Crystal record: LiCuAg2Cl4 (I-42m)

LiCuAg2Cl4 was derived from LiAg3Cl4 (I-42m) by replacing 33.3% of the Ag by Cu in an ordered pattern.

How was it computed?
HSE06: hybrid DFT (VASP), gave the structure
r2SCAN: meta-GGA DFT (VASP), relaxed for itself
PBEsol+U: plane-wave DFT (Quantum ESPRESSO; U = 5.5 eV on Cu 3d with ortho-atomic projectors), at the HSE06 geometry

Computing times, on virtual CPUs of a shared Intel Xeon server
Method | k-points | One run
HSE06 (VASP) | 3×3×3 | not given
r2SCAN (VASP) | 6×6×6 | not given
PBEsol+U (Quantum ESPRESSO) | 6×6×6 | 12 min on 2 CPUs
rSCAN (VASP) | 6×6×6 | not given
r2SCAN0 (VASP) | 3×3×3 | not given
One run is the wall time to compute the 8-atom cell from scratch, at fixed geometry with those k-points, plus any analysis of its bands, orbitals and charges, which differs between methods. Semilocal runs correct the energies, forces and stresses of HSE06 (VASP) for a coarse k-mesh, and a single run's time leaves them out.

Optical values are for the mean permittivity over polarisations, from direct transitions, broadened by 0.1 eV or more, and lack excitons, local fields and phonons. They have a k-mesh of their own (10×10×10), which can leave them a few per cent off. The onset of absorption is not the band gap. In tests on known crystals, it was typically 23% too low in PBEsol and 8% too low in r2SCAN. The HSE06 k-mesh is coarse, which can put its gap about 0.05 eV off.

Where are the atoms?
data_LiCuAg2Cl4
_symmetry_space_group_name_H-M 'I-42m'
_symmetry_Int_Tables_number 121
_cell_length_a 5.651
_cell_length_b 5.651
_cell_length_c 11.894
_cell_angle_alpha 90
_cell_angle_beta 90
_cell_angle_gamma 90
loop_
_atom_site_label
_atom_site_fract_x
_atom_site_fract_y
_atom_site_fract_z
Li1 0 0 0
Cl1 0.248 0.248 0.3909
Cu1 0 0 0.5
Ag1 0 0.5 0.25

What does the calculation predict?
Band gap (eV): HSE06 gives 2.74, r2SCAN gives 1.31, PBEsol+U gives 1.81
Formation energy (eV/atom): HSE06 gives −0.942, r2SCAN gives −0.940
Volume per atom (Å³): HSE06 gives 23.74, r2SCAN gives 22.85
Onset of strong absorption (10 per μm), in eV: r2SCAN gives 4.58

In HSE06 the gap is direct; the valence edge is mainly Cu d; the conduction edge is mainly Ag s and Cl s. r2SCAN0 typically makes a semiconductor's gap 0.7 eV too wide. The hybrid r2SCAN0 in the program VASP disagrees on the band gap, giving 3.62 eV.

What is known of its stability?
At 0 K, the machine-learned potential PET-OMAD-S finds no imaginary vibration in a supercell of 64 atoms. Its HSE06 energy of mixing from LiAg3Cl4 and LiCu3Cl4 in the I-42m structure is +5 meV/atom.